Relaxed structures: La2WMoC3

The amount of B in La2WMoC3 was varied, by putting it in place of one C atom (next to 1 Mo and 1 W) in cells of 35 and 14 atoms. In each cell the atoms and the lattice relaxed.

La2WMoC3 (Cm), relaxed in HSE12:
{"group": "Cm", "cell": {"a": 12.479, "b": 3.435, "c": 5.986, "beta": 117.41}, "sites": [["C", "2a", 0.1034, 0.5, 0.8005], ["C", "2a", 0.3526, 0, 0.0841], ["C", "2a", 0.3573, 0.5, 0.522], ["La", "2a", 0.2088, 0, 0.6107], ["La", "2a", 0.4999, 0.5, 0.9993], ["Mo", "2a", 0.265, 0.5, 0.1203], ["W", "2a", 0.4417, 0, 0.4825]]}

La2WMoC3 (Cm), relaxed in HSE06:
{"group": "Cm", "cell": {"a": 12.475, "b": 3.439, "c": 5.988, "beta": 117.33}, "sites": [["C", "2a", 0.1034, 0.5, 0.8005], ["C", "2a", 0.3525, 0, 0.0837], ["C", "2a", 0.3574, 0.5, 0.5225], ["La", "2a", 0.2087, 0, 0.6108], ["La", "2a", 0.4999, 0.5, 0.9991], ["Mo", "2a", 0.265, 0.5, 0.1203], ["W", "2a", 0.4418, 0, 0.4825]]}

B substituting for C (next to 1 Mo and 1 W) in La2WMoC3 (Cm), 6.67% B, relaxed in r2SCAN:
35
Lattice="6.2946 5.1822 -0.0068 -3.5574 5.1833 -5.3561 -2.7397 6.9117 5.3641" pbc="T T T"
La 2.711 10.361 -5.349
C 0.889 8.62 -4.273
La -0.955 10.366 -3.255
La -0.981 6.926 -3.24
C -3.093 5.181 -2.804
C 3.22 6.913 -2.796
C -3.094 8.645 -2.807
W 2.05 8.624 -2.581
W 2.048 12.096 -2.58
Mo 3.294 10.363 -0.657
Mo -3.076 12.106 -0.703
Mo 3.305 6.919 -0.621
Mo -3.002 8.654 -0.647
C -4.208 10.366 -0.454
C 2.109 12.096 -0.451
C 2.114 5.175 -0.424
C 2.108 8.631 -0.446
La -0.009 3.455 -0.009
La -0.007 6.913 -0.009
La 0.024 10.354 -0.022
La 0.021 13.836 -0.012
C -1.847 5.183 1.066
C 4.448 6.91 1.079
C -1.844 8.657 1.061
B -1.853 12.095 1.065
La 2.606 8.638 2.101
La -3.717 10.349 2.112
La 2.622 12.098 2.075
C 0.453 6.92 2.524
C 0.502 10.352 2.564
W -0.7 8.671 2.749
W -0.702 5.175 2.751
W -0.619 12.082 2.841
Mo 0.564 10.334 4.746
C -0.669 8.654 4.906

B substituting for C (next to 1 Mo and 1 W) in La2WMoC3 (Cm), 6.67% B, relaxed in PBEsol:
35
Lattice="6.2473 5.1078 0.0162 -3.5495 5.108 -5.3138 -2.6992 6.8119 5.2995" pbc="T T T"
C 0.866 8.495 -4.229
La -0.987 6.825 -3.201
La -0.963 10.216 -3.212
C -3.055 5.104 -2.798
C -3.053 8.519 -2.804
W 2.022 8.5 -2.547
W 2.022 11.922 -2.547
Mo -2.98 8.529 -0.652
Mo -3.054 11.929 -0.708
Mo 3.279 6.82 -0.605
Mo 3.267 10.213 -0.637
C 2.081 5.101 -0.394
C 2.07 8.508 -0.416
C -4.196 10.213 -0.449
C 2.072 11.923 -0.423
La -0.005 3.408 -0.018
La 6.225 5.103 0.018
La -0.002 6.813 -0.017
La 0.026 10.205 -0.028
La 0.022 13.637 -0.02
C -1.833 5.107 1.043
C -1.828 8.533 1.037
B -1.836 11.92 1.045
C 4.419 6.812 1.08
La 2.589 8.511 2.1
La -3.682 10.199 2.089
La 2.606 11.924 2.078
C 0.48 6.819 2.486
C 0.531 10.203 2.527
C 0.512 13.627 2.53
W -0.69 5.1 2.722
W -0.687 8.544 2.721
W -0.607 11.909 2.81
Mo 0.578 10.187 4.697
C -0.664 8.528 4.869

B substituting for C (next to 1 Mo and 1 W) in La2WMoC3 (Cm), 6.67% B, relaxed in HSE12:
35
Lattice="6.2738 5.1499 -0.012 -3.5415 5.1513 -5.3264 -2.7351 6.8685 5.339" pbc="T T T"
La 2.71 10.296 -5.309
C 0.884 8.56 -4.261
La -0.984 6.88 -3.235
La -0.952 10.3 -3.248
C -3.07 5.149 -2.775
C 3.223 6.868 -2.772
C -3.07 8.595 -2.779
W 2.05 8.566 -2.568
W 2.049 12.024 -2.565
Mo 3.276 10.296 -0.662
Mo -3.071 12.034 -0.706
Mo 3.29 6.875 -0.616
Mo -2.998 8.605 -0.645
C 2.091 8.575 -0.45
C -4.203 10.305 -0.453
C 2.093 12.02 -0.456
C 2.096 5.143 -0.425
La -0.003 3.434 0
La -0.002 6.869 -0.001
La 0.033 10.291 -0.014
La 0.032 13.748 -0.002
C -1.842 5.15 1.059
C 4.427 6.869 1.063
C -1.839 8.61 1.054
B -1.851 12.02 1.055
La 2.612 12.024 2.045
La 2.592 8.585 2.076
La -3.717 10.286 2.09
C 0.464 6.877 2.521
C 0.509 10.287 2.562
W -0.699 5.146 2.733
W -0.698 8.62 2.732
W -0.613 12.004 2.834
Mo 0.555 10.264 4.725
C -0.681 8.6 4.88

B substituting for C (next to 1 Mo and 1 W) in La2WMoC3 (Cm), 6.67% B, relaxed in HSE06:
35
Lattice="6.2721 5.1543 -0.0086 -3.5433 5.1556 -5.3334 -2.7315 6.8745 5.3429" pbc="T T T"
La 2.706 10.305 -5.314
C 0.883 8.569 -4.263
La -0.954 10.31 -3.252
La -0.983 6.887 -3.239
C -3.07 5.152 -2.783
C 3.221 6.874 -2.776
C -3.069 8.601 -2.786
W 2.046 8.575 -2.57
W 2.045 12.033 -2.567
Mo 3.276 10.306 -0.659
Mo -3.07 12.042 -0.706
Mo 3.289 6.882 -0.617
Mo -2.996 8.611 -0.646
C -4.202 10.313 -0.454
C 2.092 12.031 -0.453
C 2.097 5.147 -0.423
C 2.09 8.583 -0.447
La -0.004 3.437 0.002
La -0.002 6.875 0.001
La 0.031 10.3 -0.011
La 0.03 13.761 0
C -1.842 5.155 1.059
C 4.428 6.874 1.068
C -1.839 8.616 1.054
B -1.849 12.03 1.056
La 2.592 8.592 2.08
La -3.712 10.295 2.091
La 2.611 12.034 2.05
C 0.465 6.883 2.521
C 0.511 10.296 2.562
W -0.698 5.149 2.737
W -0.697 8.626 2.736
W -0.613 12.016 2.835
Mo 0.558 10.274 4.728
C -0.678 8.607 4.885

B substituting for C (next to 1 Mo and 1 W) in La2WMoC3 (Cm), 16.7% B, relaxed in r2SCAN:
14
Lattice="6.3474 -1.7308 0.0163 3.6046 1.7257 5.3883 0.0026 -6.9135 0.0017" pbc="T T T"
B 4.484 -6.916 1.081
C 4.494 -3.459 1.089
La 2.622 -5.159 2.116
La 2.617 -1.755 2.13
C 6.815 -5.17 2.567
C 6.856 -1.749 2.592
W 5.729 -6.94 2.844
W 5.654 -3.437 2.778
Mo 6.857 -5.168 4.71
Mo 6.938 -1.752 4.773
C 5.706 -3.442 4.935
C 5.736 -0.023 4.956
La 3.619 -1.712 5.37
La 3.614 1.705 5.385

B substituting for C (next to 1 Mo and 1 W) in La2WMoC3 (Cm), 16.7% B, relaxed in PBEsol:
14
Lattice="6.3006 -1.7053 0.0424 3.6001 1.6995 5.3457 0.0031 -6.81 0.0017" pbc="T T T"
B 4.454 -6.812 1.085
C 4.463 -3.407 1.091
La 2.605 -5.079 2.118
La 2.603 -1.731 2.132
C 6.797 -5.093 2.55
C 6.841 -1.724 2.578
W 5.694 -6.836 2.839
W 5.62 -3.387 2.773
Mo 6.829 -5.091 4.685
Mo 6.908 -1.726 4.748
C 5.664 -3.389 4.923
C 5.699 -0.024 4.947
La 3.617 -1.685 5.317
La 3.615 1.677 5.331

B substituting for C (next to 1 Mo and 1 W) in La2WMoC3 (Cm), 16.7% B, relaxed in HSE12:
14
Lattice="6.3299 -1.7178 0.0137 3.593 1.7144 5.3638 0.0021 -6.8636 0.0006" pbc="T T T"
La 0.022 -0.02 0.007
B 4.469 -6.865 1.066
C 4.478 -3.434 1.075
La 2.604 -5.122 2.093
La 2.601 -1.742 2.108
C 6.801 -5.131 2.565
C 6.85 -1.735 2.59
W 5.715 -6.892 2.833
W 5.638 -3.408 2.763
Mo 6.832 -5.126 4.678
Mo 6.915 -1.74 4.749
C 5.677 -3.418 4.91
C 5.712 -0.022 4.931
La 3.618 -1.699 5.354

B substituting for C (next to 1 Mo and 1 W) in La2WMoC3 (Cm), 16.7% B, relaxed in HSE06:
14
Lattice="6.3275 -1.7197 0.0171 3.5944 1.7161 5.3691 0.0021 -6.8711 0.0008" pbc="T T T"
La 0.02 -0.02 0.007
B 4.468 -6.872 1.07
C 4.477 -3.438 1.079
La 2.606 -5.127 2.097
La 2.603 -1.744 2.112
C 6.803 -5.137 2.566
C 6.849 -1.737 2.591
W 5.713 -6.899 2.837
W 5.637 -3.413 2.768
Mo 6.833 -5.133 4.686
Mo 6.915 -1.741 4.756
C 5.678 -3.421 4.917
C 5.712 -0.022 4.939
La 3.617 -1.7 5.36
